Relaxed structures: B6As

In B6As, every As atom was replaced by P, Sb or Bi. Each began in the structure of B6As, and the atoms and the lattice relaxed within its symmetry.

B6As (R-3m), relaxed in optB88-vdW (CP2K):
{"group": "R-3m", "cell": {"a": 6.16, "c": 11.91}, "sites": [["As", "6c", 0, 0, 0.3985], ["B", "18h", 0.0342, 0.5171, 0.6947], ["B", "18h", 0.1034, 0.2069, 0.8813]]}

B6P (R-3m), relaxed in optB88-vdW (CP2K):
{"group": "R-3m", "cell": {"a": 5.987, "c": 11.838}, "sites": [["B", "18h", 0.0226, 0.5113, 0.6952], ["B", "18h", 0.1049, 0.2098, 0.8825], ["P", "6c", 0, 0, 0.4044]]}

B6Sb (R-3m), relaxed in PBEsol+D3(BJ) (GPAW):
{"group": "R-3m", "cell": {"a": 6.388, "c": 11.87}, "sites": [["B", "18h", 0.0491, 0.5246, 0.6945], ["B", "18h", 0.1011, 0.2022, 0.8795], ["Sb", "6c", 0, 0, 0.3885]]}

B6Sb (R-3m), relaxed in optB88-vdW (CP2K):
{"group": "R-3m", "cell": {"a": 6.472, "c": 12.084}, "sites": [["B", "18h", 0.0508, 0.5254, 0.6944], ["B", "18h", 0.1018, 0.2035, 0.8804], ["Sb", "6c", 0, 0, 0.389]]}

B6Bi (R-3m), relaxed in PBEsol+D3(BJ) (GPAW):
{"group": "R-3m", "cell": {"a": 6.504, "c": 11.918}, "sites": [["B", "18h", 0.0558, 0.5279, 0.6947], ["B", "18h", 0.1007, 0.2013, 0.8793], ["Bi", "6c", 0, 0, 0.3838]]}

B6Bi (R-3m), relaxed in r2SCAN (VASP):
{"group": "R-3m", "cell": {"a": 6.566, "c": 12.117}, "sites": [["B", "18h", 0.0566, 0.5283, 0.6944], ["B", "18h", 0.1009, 0.2019, 0.8804], ["Bi", "6c", 0, 0, 0.3851]]}

B6Bi (R-3m), relaxed in optB88-vdW (CP2K):
{"group": "R-3m", "cell": {"a": 6.61, "c": 12.149}, "sites": [["B", "18h", 0.0583, 0.5292, 0.6945], ["B", "18h", 0.1013, 0.2027, 0.8803], ["Bi", "6c", 0, 0, 0.3848]]}

B6Sb (R-3m), held on the lattice of B6As, relaxed in PBEsol (VASP):
{"group": "R-3m", "cell": {"a": 6.131, "c": 11.851}, "sites": [["B", "18h", 0.048, 0.524, 0.6942], ["B", "18h", 0.1016, 0.2031, 0.8794], ["Sb", "6c", 0, 0, 0.3904]]}

B6Sb (R-3m), held on the lattice of B6As, relaxed in PBEsol+D3(BJ) (GPAW):
{"group": "R-3m", "cell": {"a": 6.098, "c": 11.76}, "sites": [["B", "18h", 0.047, 0.5235, 0.6943], ["B", "18h", 0.1015, 0.203, 0.8792], ["Sb", "6c", 0, 0, 0.3904]]}

B6Sb (R-3m), held on the lattice of B6As, relaxed in r2SCAN (VASP):
{"group": "R-3m", "cell": {"a": 6.136, "c": 11.899}, "sites": [["B", "18h", 0.0476, 0.5238, 0.694], ["B", "18h", 0.1017, 0.2035, 0.8799], ["Sb", "6c", 0, 0, 0.391]]}

B6Sb (R-3m), held on the lattice of B6As, relaxed in optB88-vdW (CP2K):
{"group": "R-3m", "cell": {"a": 6.16, "c": 11.91}, "sites": [["B", "18h", 0.0482, 0.5241, 0.6942], ["B", "18h", 0.1018, 0.2035, 0.8796], ["Sb", "6c", 0, 0, 0.3905]]}
